Relaxed structures: Fe3CuPtNi7

In Fe3CuPtNi7, every Fe atom was replaced by Mn or Ru. Each began in the structure of Fe3CuPtNi7, and the atoms and the lattice relaxed within its symmetry.

Fe3CuPtNi7 (Pmmm), spin-polarized, relaxed in PBEsol (our DFT code):
{"group": "Pmmm", "cell": {"a": 3.527, "b": 3.554, "c": 10.682}, "sites": [["Cu", "1g", 0, 0.5, 0.5], ["Fe", "1a", 0, 0, 0], ["Fe", "2q", 0, 0, 0.3195], ["Ni", "1f", 0.5, 0.5, 0], ["Ni", "2r", 0, 0.5, 0.161], ["Ni", "2s", 0.5, 0, 0.1608], ["Ni", "2t", 0.5, 0.5, 0.322], ["Pt", "1d", 0.5, 0, 0.5]]}

Fe3CuPtNi7 (Pmmm), spin-polarized, relaxed in BEEF-vdW (VASP):
{"group": "Pmmm", "cell": {"a": 3.596, "b": 3.631, "c": 10.896}, "sites": [["Cu", "1g", 0, 0.5, 0.5], ["Fe", "1a", 0, 0, 0], ["Fe", "2q", 0, 0, 0.3194], ["Ni", "1f", 0.5, 0.5, 0], ["Ni", "2r", 0, 0.5, 0.1608], ["Ni", "2s", 0.5, 0, 0.1608], ["Ni", "2t", 0.5, 0.5, 0.322], ["Pt", "1d", 0.5, 0, 0.5]]}

Mn3CuPtNi7 (Pmmm), spin-polarized, relaxed in BEEF-vdW (VASP):
{"group": "Pmmm", "cell": {"a": 3.63, "b": 3.677, "c": 10.936}, "sites": [["Cu", "1g", 0, 0.5, 0.5], ["Mn", "1a", 0, 0, 0], ["Mn", "2q", 0, 0, 0.3205], ["Ni", "1f", 0.5, 0.5, 0], ["Ni", "2r", 0, 0.5, 0.1606], ["Ni", "2s", 0.5, 0, 0.1604], ["Ni", "2t", 0.5, 0.5, 0.3224], ["Pt", "1d", 0.5, 0, 0.5]]}

Mn3CuPtNi7 (Pmmm), spin-polarized, relaxed in HSE06 (our DFT code) (doubtful):
{"group": "Pmmm", "cell": {"a": 3.644, "b": 3.647, "c": 11.029}, "sites": [["Cu", "1g", 0, 0.5, 0.5], ["Mn", "1a", 0, 0, 0], ["Mn", "2q", 0, 0, 0.3197], ["Ni", "1f", 0.5, 0.5, 0], ["Ni", "2r", 0, 0.5, 0.1608], ["Ni", "2s", 0.5, 0, 0.161], ["Ni", "2t", 0.5, 0.5, 0.3237], ["Pt", "1d", 0.5, 0, 0.5]]}

Ru3CuPtNi7 (Pmmm), relaxed in BEEF-vdW (VASP):
{"group": "Pmmm", "cell": {"a": 3.633, "b": 3.687, "c": 11.051}, "sites": [["Cu", "1d", 0.5, 0, 0.5], ["Ni", "1f", 0.5, 0.5, 0], ["Ni", "2r", 0, 0.5, 0.1602], ["Ni", "2s", 0.5, 0, 0.1623], ["Ni", "2t", 0.5, 0.5, 0.3236], ["Pt", "1g", 0, 0.5, 0.5], ["Ru", "1a", 0, 0, 0], ["Ru", "2q", 0, 0, 0.3199]]}

Ru3CuPtNi7 (Pmmm), relaxed in HSE06 (our DFT code):
{"group": "Pmmm", "cell": {"a": 3.56, "b": 3.651, "c": 10.832}, "sites": [["Cu", "1d", 0.5, 0, 0.5], ["Ni", "1f", 0.5, 0.5, 0], ["Ni", "2r", 0, 0.5, 0.1595], ["Ni", "2s", 0.5, 0, 0.163], ["Ni", "2t", 0.5, 0.5, 0.3256], ["Pt", "1g", 0, 0.5, 0.5], ["Ru", "1a", 0, 0, 0], ["Ru", "2q", 0, 0, 0.3184]]}

Ru3CuPtNi7 (Pmmm), held on the lattice of Fe3CuPtNi7, relaxed in PBEsol (our DFT code):
{"group": "Pmmm", "cell": {"a": 3.527, "b": 3.554, "c": 10.682}, "sites": [["Cu", "1g", 0, 0.5, 0.5], ["Ni", "1f", 0.5, 0.5, 0], ["Ni", "2r", 0, 0.5, 0.1624], ["Ni", "2s", 0.5, 0, 0.1603], ["Ni", "2t", 0.5, 0.5, 0.324], ["Pt", "1d", 0.5, 0, 0.5], ["Ru", "1a", 0, 0, 0], ["Ru", "2q", 0, 0, 0.3199]]}

Ru3CuPtNi7 (Pmmm), held on the lattice of Fe3CuPtNi7, relaxed in BEEF-vdW (VASP):
{"group": "Pmmm", "cell": {"a": 3.596, "b": 3.631, "c": 10.896}, "sites": [["Cu", "1g", 0, 0.5, 0.5], ["Ni", "1f", 0.5, 0.5, 0], ["Ni", "2r", 0, 0.5, 0.1623], ["Ni", "2s", 0.5, 0, 0.1603], ["Ni", "2t", 0.5, 0.5, 0.324], ["Pt", "1d", 0.5, 0, 0.5], ["Ru", "1a", 0, 0, 0], ["Ru", "2q", 0, 0, 0.3197]]}

Ru3CuPtNi7 (Pmmm), held on the lattice of Fe3CuPtNi7, relaxed in HSE06 (our DFT code):
{"group": "Pmmm", "cell": {"a": 3.556, "b": 3.678, "c": 10.84}, "sites": [["Cu", "1g", 0, 0.5, 0.5], ["Ni", "1f", 0.5, 0.5, 0], ["Ni", "2r", 0, 0.5, 0.1631], ["Ni", "2s", 0.5, 0, 0.1596], ["Ni", "2t", 0.5, 0.5, 0.3269], ["Pt", "1d", 0.5, 0, 0.5], ["Ru", "1a", 0, 0, 0], ["Ru", "2q", 0, 0, 0.3175]]}
